Relaxed structures: In4Ga2As3Sb3

In In4Ga2As3Sb3, one In atom in 12 (site 4 of 4) was replaced by Cd, Sn or Pb. All runs used one cell of 36 atoms, in which the atoms and the lattice relaxed.

In4Ga2As3Sb3 (P3m1), relaxed in GAM (VASP):
{"group": "P3m1", "cell": {"a": 4.521, "c": 22.181}, "sites": [["As", "1a", 0, 0, 0.1382], ["As", "1b", "1/3", "2/3", 0.2856], ["As", "1b", "1/3", "2/3", 0.7944], ["Ga", "1b", "1/3", "2/3", 0.1712], ["Ga", "1c", "2/3", "1/3", 0.3173], ["In", "1a", 0, 0, 0.0165], ["In", "1a", 0, 0, 0.491], ["In", "1b", "1/3", "2/3", 0.6724], ["In", "1c", "2/3", "1/3", 0.8347], ["Sb", "1a", 0, 0, 0.6218], ["Sb", "1c", "2/3", "1/3", 0.4413], ["Sb", "1c", "2/3", "1/3", 0.9656]]}

In4Ga2As3Sb3 (P3m1), relaxed in r2SCAN+rVV10+SOC (our DFT code):
{"group": "P3m1", "cell": {"a": 4.355, "c": 21.515}, "sites": [["As", "1a", 0, 0, 0.8599], ["As", "1b", "1/3", "2/3", 0.2052], ["As", "1b", "1/3", "2/3", 0.7144], ["Ga", "1b", "1/3", "2/3", 0.8289], ["Ga", "1c", "2/3", "1/3", 0.6842], ["In", "1a", 0, 0, 0.5091], ["In", "1a", 0, 0, 0.9815], ["In", "1b", "1/3", "2/3", 0.3271], ["In", "1c", "2/3", "1/3", 0.1653], ["Sb", "1a", 0, 0, 0.3791], ["Sb", "1c", "2/3", "1/3", 0.0346], ["Sb", "1c", "2/3", "1/3", 0.5607]]}

Cd substituting for In (site 4 of 4) in In4Ga2As3Sb3 (P3m1), 1 in 12, relaxed in r2SCAN (our DFT code):
{"group": "P31m", "cell": {"a": 7.561, "c": 21.631}, "sites": [["As", "3c", 0, 0.3333, 0.7146], ["As", "3c", 0, 0.3336, 0.2045], ["As", "3c", 0, 0.6662, 0.8596], ["Cd", "1a", 0, 0, 0.1677], ["Ga", "1a", 0, 0, 0.6839], ["Ga", "2b", "1/3", "2/3", 0.6837], ["Ga", "3c", 0, 0.3332, 0.8288], ["In", "2b", "1/3", "2/3", 0.1685], ["In", "3c", 0, 0.3364, 0.3247], ["In", "3c", 0, 0.6671, 0.5083], ["In", "3c", 0, 0.6696, 0.9818], ["Sb", "1a", 0, 0, 0.037], ["Sb", "1a", 0, 0, 0.5607], ["Sb", "2b", "1/3", "2/3", 0.0359], ["Sb", "2b", "1/3", "2/3", 0.5604], ["Sb", "3c", 0, 0.669, 0.3789]]}

Cd substituting for In (site 4 of 4) in In4Ga2As3Sb3 (P3m1), 1 in 12, relaxed in PBEsol (our DFT code):
{"group": "P31m", "cell": {"a": 7.527, "c": 21.511}, "sites": [["As", "3c", 0, 0.3321, 0.2039], ["As", "3c", 0, 0.3333, 0.7145], ["As", "3c", 0, 0.6663, 0.8595], ["Cd", "1a", 0, 0, 0.1677], ["Ga", "1a", 0, 0, 0.6843], ["Ga", "2b", "1/3", "2/3", 0.6841], ["Ga", "3c", 0, 0.3331, 0.8293], ["In", "2b", "1/3", "2/3", 0.1685], ["In", "3c", 0, 0.3367, 0.3246], ["In", "3c", 0, 0.6671, 0.5082], ["In", "3c", 0, 0.6699, 0.9818], ["Sb", "1a", 0, 0, 0.0375], ["Sb", "1a", 0, 0, 0.5608], ["Sb", "2b", "1/3", "2/3", 0.0359], ["Sb", "2b", "1/3", "2/3", 0.5604], ["Sb", "3c", 0, 0.6694, 0.3788]]}

Cd substituting for In (site 4 of 4) in In4Ga2As3Sb3 (P3m1), 1 in 12, relaxed in GAM (VASP):
{"group": "P31m", "cell": {"a": 7.814, "c": 22.216}, "sites": [["As", "3c", 0, 0.3339, 0.139], ["As", "3c", 0, 0.665, 0.7949], ["As", "3c", 0, 0.6668, 0.2856], ["Cd", "1a", 0, 0, 0.8324], ["Ga", "1a", 0, 0, 0.3174], ["Ga", "2b", "1/3", "2/3", 0.3177], ["Ga", "3c", 0, 0.6666, 0.1712], ["In", "2b", "1/3", "2/3", 0.8307], ["In", "3c", 0, 0.3311, 0.0169], ["In", "3c", 0, 0.3329, 0.4917], ["In", "3c", 0, 0.664, 0.6744], ["Sb", "1a", 0, 0, 0.4412], ["Sb", "1a", 0, 0, 0.9641], ["Sb", "2b", "1/3", "2/3", 0.4416], ["Sb", "2b", "1/3", "2/3", 0.9641], ["Sb", "3c", 0, 0.3314, 0.6218]]}

Cd substituting for In (site 4 of 4) in In4Ga2As3Sb3 (P3m1), 1 in 12, relaxed in r2SCAN+rVV10+SOC (our DFT code):
{"group": "P31m", "cell": {"a": 7.506, "c": 21.599}, "sites": [["As", "3c", 0, 0.3332, 0.2042], ["As", "3c", 0, 0.3333, 0.715], ["As", "3c", 0, 0.6661, 0.86], ["Cd", "1a", 0, 0, 0.1671], ["Ga", "1a", 0, 0, 0.6844], ["Ga", "2b", "1/3", "2/3", 0.6842], ["Ga", "3c", 0, 0.3332, 0.829], ["In", "2b", "1/3", "2/3", 0.1679], ["In", "3c", 0, 0.3365, 0.324], ["In", "3c", 0, 0.6672, 0.5077], ["In", "3c", 0, 0.6698, 0.9818], ["Sb", "1a", 0, 0, 0.0372], ["Sb", "1a", 0, 0, 0.5615], ["Sb", "2b", "1/3", "2/3", 0.036], ["Sb", "2b", "1/3", "2/3", 0.561], ["Sb", "3c", 0, 0.6691, 0.3787]]}

Cd substituting for In (site 4 of 4) in In4Ga2As3Sb3 (P3m1), 1 in 12, relaxed in LDA (CP2K):
{"group": "P31m", "cell": {"a": 7.474, "c": 21.333}, "sites": [["As", "3c", 0, 0.3337, 0.1404], ["As", "3c", 0, 0.6667, 0.2856], ["As", "3c", 0, 0.6682, 0.7961], ["Cd", "1a", 0, 0, 0.8325], ["Ga", "1a", 0, 0, 0.3159], ["Ga", "2b", "1/3", "2/3", 0.3161], ["Ga", "3c", 0, 0.6669, 0.1706], ["In", "2b", "1/3", "2/3", 0.8317], ["In", "3c", 0, 0.3303, 0.0179], ["In", "3c", 0, 0.3329, 0.4918], ["In", "3c", 0, 0.6635, 0.6751], ["Sb", "1a", 0, 0, 0.4394], ["Sb", "1a", 0, 0, 0.9626], ["Sb", "2b", "1/3", "2/3", 0.4398], ["Sb", "2b", "1/3", "2/3", 0.9641], ["Sb", "3c", 0, 0.3308, 0.6213]]}

Sn substituting for In (site 4 of 4) in In4Ga2As3Sb3 (P3m1), 1 in 12, relaxed in r2SCAN (our DFT code):
{"group": "P31m", "cell": {"a": 7.626, "c": 21.528}, "sites": [["As", "3c", 0, 0.3338, 0.7143], ["As", "3c", 0, 0.3366, 0.2054], ["As", "3c", 0, 0.6675, 0.8599], ["Ga", "1a", 0, 0, 0.684], ["Ga", "2b", "1/3", "2/3", 0.6839], ["Ga", "3c", 0, 0.3334, 0.8289], ["In", "2b", "1/3", "2/3", 0.1635], ["In", "3c", 0, 0.3321, 0.3288], ["In", "3c", 0, 0.6651, 0.982], ["In", "3c", 0, "2/3", 0.5101], ["Sb", "1a", 0, 0, 0.0337], ["Sb", "1a", 0, 0, 0.56], ["Sb", "2b", "1/3", "2/3", 0.0333], ["Sb", "2b", "1/3", "2/3", 0.56], ["Sb", "3c", 0, 0.6658, 0.3788], ["Sn", "1a", 0, 0, 0.166]]}

Sn substituting for In (site 4 of 4) in In4Ga2As3Sb3 (P3m1), 1 in 12, relaxed in PBEsol (our DFT code):
{"group": "P31m", "cell": {"a": 7.589, "c": 21.44}, "sites": [["As", "3c", 0, 0.3324, 0.1403], ["As", "3c", 0, 0.6632, 0.7946], ["As", "3c", 0, 0.6661, 0.2859], ["Ga", "1a", 0, 0, 0.3158], ["Ga", "2b", "1/3", "2/3", 0.3159], ["Ga", "3c", 0, 0.6665, 0.1708], ["In", "2b", "1/3", "2/3", 0.8366], ["In", "3c", 0, 0.3333, 0.49], ["In", "3c", 0, 0.3348, 0.0181], ["In", "3c", 0, 0.6679, 0.6712], ["Sb", "1a", 0, 0, 0.4398], ["Sb", "1a", 0, 0, 0.9662], ["Sb", "2b", "1/3", "2/3", 0.4399], ["Sb", "2b", "1/3", "2/3", 0.9667], ["Sb", "3c", 0, 0.3343, 0.621], ["Sn", "1a", 0, 0, 0.834]]}

Sn substituting for In (site 4 of 4) in In4Ga2As3Sb3 (P3m1), 1 in 12, relaxed in GAM (VASP):
{"group": "P31m", "cell": {"a": 7.866, "c": 22.135}, "sites": [["As", "3c", 0, 0.3324, 0.1384], ["As", "3c", 0, 0.6655, 0.7944], ["As", "3c", 0, 0.6659, 0.2856], ["Ga", "1a", 0, 0, 0.3174], ["Ga", "2b", "1/3", "2/3", 0.3173], ["Ga", "3c", 0, 0.6668, 0.171], ["In", "2b", "1/3", "2/3", 0.8365], ["In", "3c", 0, 0.3335, 0.4901], ["In", "3c", 0, 0.3351, 0.0166], ["In", "3c", 0, 0.6678, 0.6706], ["Sb", "1a", 0, 0, 0.4418], ["Sb", "1a", 0, 0, 0.9663], ["Sb", "2b", "1/3", "2/3", 0.4415], ["Sb", "2b", "1/3", "2/3", 0.9667], ["Sb", "3c", 0, 0.3341, 0.622], ["Sn", "1a", 0, 0, 0.8343]]}

Sn substituting for In (site 4 of 4) in In4Ga2As3Sb3 (P3m1), 1 in 12, relaxed in r2SCAN+rVV10+SOC (our DFT code):
{"group": "P31m", "cell": {"a": 7.585, "c": 21.43}, "sites": [["As", "3c", 0, 0.3338, 0.7142], ["As", "3c", 0, 0.3368, 0.2053], ["As", "3c", 0, 0.6675, 0.8597], ["Ga", "1a", 0, 0, 0.6842], ["Ga", "2b", "1/3", "2/3", 0.6841], ["Ga", "3c", 0, 0.3334, 0.829], ["In", "2b", "1/3", "2/3", 0.1634], ["In", "3c", 0, 0.332, 0.3286], ["In", "3c", 0, 0.6652, 0.9818], ["In", "3c", 0, 0.6667, 0.5101], ["Sb", "1a", 0, 0, 0.0339], ["Sb", "1a", 0, 0, 0.5603], ["Sb", "2b", "1/3", "2/3", 0.0334], ["Sb", "2b", "1/3", "2/3", 0.5603], ["Sb", "3c", 0, 0.6656, 0.3789], ["Sn", "1a", 0, 0, 0.1662]]}

Sn substituting for In (site 4 of 4) in In4Ga2As3Sb3 (P3m1), 1 in 12, relaxed in HSE06 (our DFT code):
{"group": "P31m", "cell": {"a": 7.617, "c": 21.593}, "sites": [["As", "3c", 0, 0.3335, 0.7139], ["As", "3c", 0, 0.334, 0.2063], ["As", "3c", 0, 0.6672, 0.8607], ["Ga", "1a", 0, 0, 0.6826], ["Ga", "2b", "1/3", "2/3", 0.6828], ["Ga", "3c", 0, 0.3334, 0.8283], ["In", "2b", "1/3", "2/3", 0.164], ["In", "3c", 0, 0.3316, 0.3296], ["In", "3c", 0, 0.6642, 0.9825], ["In", "3c", 0, 0.6665, 0.51], ["Sb", "1a", 0, 0, 0.0329], ["Sb", "1a", 0, 0, 0.559], ["Sb", "2b", "1/3", "2/3", 0.034], ["Sb", "2b", "1/3", "2/3", 0.5593], ["Sb", "3c", 0, 0.6654, 0.379], ["Sn", "1a", 0, 0, 0.1648]]}

Sn substituting for In (site 4 of 4) in In4Ga2As3Sb3 (P3m1), 1 in 12, relaxed in LDA (CP2K):
{"group": "P31m", "cell": {"a": 7.532, "c": 21.256}, "sites": [["As", "3c", 0, 0.3322, 0.1402], ["As", "3c", 0, 0.6641, 0.7947], ["As", "3c", 0, 0.666, 0.2859], ["Ga", "1a", 0, 0, 0.316], ["Ga", "2b", "1/3", "2/3", 0.3162], ["Ga", "3c", 0, 0.6665, 0.1707], ["In", "2b", "1/3", "2/3", 0.8368], ["In", "3c", 0, 0.3333, 0.49], ["In", "3c", 0, 0.3343, 0.0177], ["In", "3c", 0, 0.668, 0.6711], ["Sb", "1a", 0, 0, 0.44], ["Sb", "1a", 0, 0, 0.9657], ["Sb", "2b", "1/3", "2/3", 0.4401], ["Sb", "2b", "1/3", "2/3", 0.9669], ["Sb", "3c", 0, 0.3343, 0.6211], ["Sn", "1a", 0, 0, 0.8338]]}

Pb substituting for In (site 4 of 4) in In4Ga2As3Sb3 (P3m1), 1 in 12, relaxed in r2SCAN (our DFT code):
{"group": "P31m", "cell": {"a": 7.634, "c": 21.593}, "sites": [["As", "3c", 0, 0.3336, 0.1407], ["As", "3c", 0, 0.6521, 0.793], ["As", "3c", 0, 0.6665, 0.2859], ["Ga", "1a", 0, 0, 0.3159], ["Ga", "2b", "1/3", "2/3", 0.3162], ["Ga", "3c", 0, 0.6666, 0.1715], ["In", "2b", "1/3", "2/3", 0.8362], ["In", "3c", 0, 0.3327, 0.4897], ["In", "3c", 0, 0.3369, 0.0189], ["In", "3c", 0, 0.6643, 0.6707], ["Pb", "1a", 0, 0, 0.8342], ["Sb", "1a", 0, 0, 0.4393], ["Sb", "1a", 0, 0, 0.9705], ["Sb", "2b", "1/3", "2/3", 0.4399], ["Sb", "2b", "1/3", "2/3", 0.9665], ["Sb", "3c", 0, 0.3313, 0.6204]]}

Pb substituting for In (site 4 of 4) in In4Ga2As3Sb3 (P3m1), 1 in 12, relaxed in PBEsol (our DFT code):
{"group": "P31m", "cell": {"a": 7.597, "c": 21.498}, "sites": [["As", "3c", 0, 0.3336, 0.714], ["As", "3c", 0, 0.3475, 0.2068], ["As", "3c", 0, 0.6666, 0.8591], ["Ga", "1a", 0, 0, 0.6844], ["Ga", "2b", "1/3", "2/3", 0.684], ["Ga", "3c", 0, 0.3334, 0.8288], ["In", "2b", "1/3", "2/3", 0.1635], ["In", "3c", 0, 0.3356, 0.3292], ["In", "3c", 0, 0.6634, 0.981], ["In", "3c", 0, 0.6674, 0.5102], ["Pb", "1a", 0, 0, 0.1659], ["Sb", "1a", 0, 0, 0.03], ["Sb", "1a", 0, 0, 0.5609], ["Sb", "2b", "1/3", "2/3", 0.0333], ["Sb", "2b", "1/3", "2/3", 0.5603], ["Sb", "3c", 0, 0.6686, 0.3797]]}

Pb substituting for In (site 4 of 4) in In4Ga2As3Sb3 (P3m1), 1 in 12, relaxed in GAM (VASP):
{"group": "P31m", "cell": {"a": 7.88, "c": 22.205}, "sites": [["As", "3c", 0, 0.3336, 0.7141], ["As", "3c", 0, 0.3471, 0.2072], ["As", "3c", 0, 0.6664, 0.8609], ["Ga", "1a", 0, 0, 0.6827], ["Ga", "2b", "1/3", "2/3", 0.6825], ["Ga", "3c", 0, 0.3336, 0.8284], ["In", "2b", "1/3", "2/3", 0.1642], ["In", "3c", 0, 0.3355, 0.3298], ["In", "3c", 0, 0.6631, 0.9826], ["In", "3c", 0, 0.6672, 0.51], ["Pb", "1a", 0, 0, 0.1655], ["Sb", "1a", 0, 0, 0.0294], ["Sb", "1a", 0, 0, 0.559], ["Sb", "2b", "1/3", "2/3", 0.0336], ["Sb", "2b", "1/3", "2/3", 0.5585], ["Sb", "3c", 0, 0.6684, 0.3788]]}

Pb substituting for In (site 4 of 4) in In4Ga2As3Sb3 (P3m1), 1 in 12, relaxed in r2SCAN+rVV10+SOC (our DFT code):
{"group": "P31m", "cell": {"a": 7.592, "c": 21.493}, "sites": [["As", "3c", 0, 0.3335, 0.7141], ["As", "3c", 0, 0.3475, 0.2068], ["As", "3c", 0, 0.6666, 0.8591], ["Ga", "1a", 0, 0, 0.6844], ["Ga", "2b", "1/3", "2/3", 0.6841], ["Ga", "3c", 0, 0.3334, 0.8286], ["In", "2b", "1/3", "2/3", 0.1636], ["In", "3c", 0, 0.3355, 0.3291], ["In", "3c", 0, 0.6632, 0.981], ["In", "3c", 0, 0.6673, 0.5103], ["Pb", "1a", 0, 0, 0.1657], ["Sb", "1a", 0, 0, 0.03], ["Sb", "1a", 0, 0, 0.561], ["Sb", "2b", "1/3", "2/3", 0.0335], ["Sb", "2b", "1/3", "2/3", 0.5604], ["Sb", "3c", 0, 0.6685, 0.3797]]}

Pb substituting for In (site 4 of 4) in In4Ga2As3Sb3 (P3m1), 1 in 12, relaxed in HSE06 (our DFT code):
{"group": "P31m", "cell": {"a": 7.632, "c": 21.61}, "sites": [["As", "3c", 0, 0.334, 0.1398], ["As", "3c", 0, 0.6549, 0.7921], ["As", "3c", 0, 0.6669, 0.2867], ["Ga", "1a", 0, 0, 0.3179], ["Ga", "2b", "1/3", "2/3", 0.3179], ["Ga", "3c", 0, 0.6665, 0.1725], ["In", "2b", "1/3", "2/3", 0.835], ["In", "3c", 0, 0.333, 0.4899], ["In", "3c", 0, 0.3379, 0.0177], ["In", "3c", 0, 0.6654, 0.6696], ["Pb", "1a", 0, 0, 0.8351], ["Sb", "1a", 0, 0, 0.4409], ["Sb", "1a", 0, 0, 0.9711], ["Sb", "2b", "1/3", "2/3", 0.4411], ["Sb", "2b", "1/3", "2/3", 0.9655], ["Sb", "3c", 0, 0.3323, 0.6205]]}

Pb substituting for In (site 4 of 4) in In4Ga2As3Sb3 (P3m1), 1 in 12, relaxed in LDA (CP2K):
{"group": "P31m", "cell": {"a": 7.535, "c": 21.305}, "sites": [["As", "3c", 0, 0.3338, 0.714], ["As", "3c", 0, 0.3446, 0.2064], ["As", "3c", 0, 0.667, 0.8593], ["Ga", "1a", 0, 0, 0.6842], ["Ga", "2b", "1/3", "2/3", 0.6838], ["Ga", "3c", 0, 0.3335, 0.829], ["In", "2b", "1/3", "2/3", 0.1633], ["In", "3c", 0, 0.3349, 0.3291], ["In", "3c", 0, 0.6647, 0.9816], ["In", "3c", 0, 0.6673, 0.5101], ["Pb", "1a", 0, 0, 0.1664], ["Sb", "1a", 0, 0, 0.0316], ["Sb", "1a", 0, 0, 0.5606], ["Sb", "2b", "1/3", "2/3", 0.0331], ["Sb", "2b", "1/3", "2/3", 0.56], ["Sb", "3c", 0, 0.668, 0.3794]]}
